ZrVNi2Ge4 (P4mm)

ZrVNi2Ge4 was built from ZrTiNi2Ge4 (P4mm) by replacing Ti by V.

Method
r2SCAN: meta-GGA DFT (our DFT code), gave the structure
HSE06: hybrid DFT (our DFT code), relaxed for itself
PBEsol: plane-wave DFT (our DFT code), relaxed for itself
MACE-MPA-0: machine-learned potential, relaxed for itself

Computing times, on virtual CPUs of a shared AMD EPYC server
Method | k-points | One run
r2SCAN (our DFT code) | 11×11×5 | 2.7 min on 1 CPU
r2SCAN (GPAW) | 11×11×5 | not given
PBEsol (our DFT code) | 11×11×5 | 1.7 min on 1 CPU
r2SCAN+rVV10 (our DFT code) | 11×11×5 | 87 s on 1 CPU
HSE06 (our DFT code) | 9×9×4 | 66 s on 12 CPUs
MACE-MPA-0 | n/a | under 1 s on 1 CPU
PBEsol+DMFT (w2dynamics) | 10×10×4 | not given
One run is the wall time to compute the 8-atom cell from scratch, at fixed geometry with those k-points, plus any analysis of its bands, orbitals and charges, which differs between methods. DMFT's k-points and times are for primitive cells, which can have fewer atoms, and one run covers its bands and all the iterations of its loop.

r2SCAN tends to overstate a metal's moments. HSE06 tends to make a metal's bands too wide and its moments too large, so a GGA is often nearer to measurement. The density of states is a broadened average over interpolated bands, and can be 20% or more from the value at the Fermi level itself. The spins were started parallel, and another order may lie lower.

Structure
The crystal is tetragonal (P4mm). Its primitive cell in POSCAR format:
ZrVNi2Ge4
1.0
3.691 0 0
0 3.691 0
0 0 8.7749
V Ni Ge Zr
1 2 4 1
Direct
0.5 0.5 0.4792
0.5 0 0.7283
0 0.5 0.7283
0 0 0.561
0.5 0.5 0.8973
0.5 0 0.2579
0 0.5 0.2579
0 0 0.0076

Stability
At 0 K, MACE-MPA-0 finds no imaginary vibration in a supercell of 32 atoms.

Properties
Property | r2SCAN | HSE06 | PBEsol | MACE-MPA-0
Formation energy (eV/atom) | −0.391 | n/a | −0.460 | −0.361
Spin moment per atom (μB) | 0.22 | 0.33 | 0.09 | n/a
Volume per atom (Å³) | 14.94 | n/a | 14.58 | 15.26
Bulk modulus (GPa) | n/a | n/a | n/a | 121
Density of states at E_F (states/eV per atom) | 0.45 | 0.33 | 0.76 | n/a

It has no band gap in r2SCAN. It has none in HSE06 either. Dynamical mean-field theory (PBEsol+DMFT in w2dynamics; U = 8.5 eV and J = 0.93 eV on Ni d; U = 4.9 eV and J = 0.64 eV on V d) describes the paramagnet at 600 K. Such results depend on U and J. The paramagnet is a Fermi liquid. It has a mass enhancement of 1.4 and no large unscreened d moment.